Relaxed structures: Ba3Ag2Sn2

Films of Ba3Ag2Sn2 were cut with (001) or (010) faces. Each has the bulk's composition, and bare surfaces. Indices refer to the conventional cell of the ordered crystal (C2/m). The in-plane lattice was held at the bulk's, and all atoms relaxed.

Ba3Ag2Sn2 (C2/m), relaxed in LDA (SIESTA):
{"group": "C2/m", "cell": {"a": 12.188, "b": 4.868, "c": 8.162, "beta": 109.09}, "sites": [["Ag", "4i", 0.193, 0.5, 0.9326], ["Ba", "2a", 0, 0, 0], ["Ba", "4i", 0.1793, 0, 0.6422], ["Sn", "4i", 0.0271, 0.5, 0.3387]]}

The (001) surface of Ba3Ag2Sn2 (C2/m), 7.8 Å film, relaxed in r2SCAN (our DFT code):
7
Lattice="6.7697 -0.0079 0 -1.864 4.6729 0 0 0 18.5495" pbc="T T F"
Ba 0.725 0.289 6.321
Sn 4.198 1.675 6.717
Ag 5.779 2.305 8.794
Ba 2.279 3.617 9.275
Ag 0.644 0.257 9.756
Sn 2.225 0.887 11.832
Ba 5.698 2.273 12.229

The (001) surface of Ba3Ag2Sn2 (C2/m), 7.8 Å film, relaxed in PBEsol (our DFT code):
7
Lattice="6.6484 0.0001 0 -1.8252 4.5758 0 0 0 18.5495" pbc="T T F"
Ba 0.694 0.277 6.388
Sn 4.068 1.623 6.733
Ag 5.659 2.257 8.788
Ba 2.243 3.547 9.275
Ag 0.651 0.26 9.761
Sn 2.243 0.895 11.817
Ba 5.617 2.24 12.162

The (001) surface of Ba3Ag2Sn2 (C2/m), 7.8 Å film, relaxed in LDA (SIESTA):
7
Lattice="6.562 -0.0024 0 -1.8032 4.5206 0 0 0 18.5495" pbc="T T F"
Ba 0.555 0.222 6.454
Sn 3.856 1.538 6.725
Ag 5.531 2.206 8.782
Ba 2.212 3.502 9.275
Ag 0.696 0.278 9.767
Sn 2.371 0.946 11.824
Ba -0.89 2.265 12.096

The (010) surface of Ba3Ag2Sn2 (C2/m), 9.9 Å film, relaxed in LDA (SIESTA):
28
Lattice="12.252 -0.0218 0 -2.7689 7.6786 0 0 0 20.3897" pbc="T T F"
Ba 8.466 0.286 6.519
Ba 1.017 7.371 6.519
Sn 11.115 2.446 6.665
Ba 4.742 3.828 6.687
Sn -1.632 5.211 6.665
Ag 1.613 2.205 6.763
Ag 7.87 5.452 6.763
Sn 5.993 1.453 8.672
Sn 3.49 6.204 8.672
Ba 0 0 8.956
Ag 3.135 1.893 9.019
Ag 6.348 5.763 9.019
Ba 8.798 3.513 9.205
Ba 0.685 4.144 9.205
Ba 8.195 0.294 11.185
Ba 1.288 7.363 11.185
Ag 1.607 1.935 11.371
Ba 4.742 3.828 11.434
Ag 7.877 5.722 11.371
Sn 11.001 2.354 11.718
Sn -1.518 5.303 11.718
Ag 3.129 1.623 13.626
Ag 6.354 6.034 13.626
Ba 0 0 13.703
Sn 5.878 1.361 13.725
Sn 3.605 6.296 13.725
Ba 8.528 3.521 13.871
Ba 0.955 4.136 13.871
